Relaxed structures: SnSi7

In SnSi7, one Sn atom in 4 was replaced by In or Bi. All runs used one cell of 32 atoms, in which the atoms and the lattice relaxed.

SnSi7 (R3m), relaxed in PBE (GPAW):
{"group": "R3m", "cell": {"a": 3.971, "c": 39.008}, "sites": [["Si", "3a", 0, 0, 0.0576], ["Si", "3a", 0, 0, 0.3109], ["Si", "3a", 0, 0, 0.3718], ["Si", "3a", 0, 0, 0.5641], ["Si", "3a", 0, 0, 0.6249], ["Si", "3a", 0, 0, 0.8178], ["Si", "3a", 0, 0, 0.8782], ["Sn", "3a", 0, 0, 0.1246]]}

In substituting for Sn in SnSi7 (R3m), 1 in 4, spin-polarized, relaxed in PBE (GPAW):
{"group": "R3m", "cell": {"a": 7.9, "c": 39.307}, "sites": [["In", "3a", 0, 0, 0.1216], ["Si", "3a", 0, 0, 0.0565], ["Si", "3a", 0, 0, 0.3111], ["Si", "3a", 0, 0, 0.3717], ["Si", "3a", 0, 0, 0.5646], ["Si", "3a", 0, 0, 0.6246], ["Si", "3a", 0, 0, 0.8182], ["Si", "3a", 0, 0, 0.8783], ["Si", "9b", 0.0003, 0.5002, 0.625], ["Si", "9b", 0.0015, 0.5007, 0.311], ["Si", "9b", 0.0065, 0.5032, 0.8188], ["Si", "9b", 0.1667, 0.3334, 0.8979], ["Si", "9b", 0.1668, 0.3336, 0.7046], ["Si", "9b", 0.1668, 0.3337, 0.3909], ["Si", "9b", 0.167, 0.334, 0.2118], ["Sn", "9b", 0.003, 0.5015, 0.1245]]}

Bi substituting for Sn in SnSi7 (R3m), 1 in 4, relaxed in PBE (GPAW):
{"group": "R3m", "cell": {"a": 7.954, "c": 38.997}, "sites": [["Bi", "3a", 0, 0, 0.8758], ["Si", "3a", 0, 0, 0.1211], ["Si", "3a", 0, 0, 0.1814], ["Si", "3a", 0, 0, 0.3745], ["Si", "3a", 0, 0, 0.4355], ["Si", "3a", 0, 0, 0.6286], ["Si", "3a", 0, 0, 0.6894], ["Si", "3a", 0, 0, 0.9465], ["Si", "9b", 0, 0.5, 0.3746], ["Si", "9b", 0.0003, 0.5001, 0.6895], ["Si", "9b", 0.0123, 0.5061, 0.1809], ["Si", "9b", 0.1668, 0.3337, 0.454], ["Si", "9b", 0.167, 0.334, 0.7688], ["Si", "9b", 0.167, 0.334, 0.2765], ["Si", "9b", 0.1682, 0.3364, 0.9621], ["Sn", "9b", 0.0039, 0.5019, 0.8761]]}
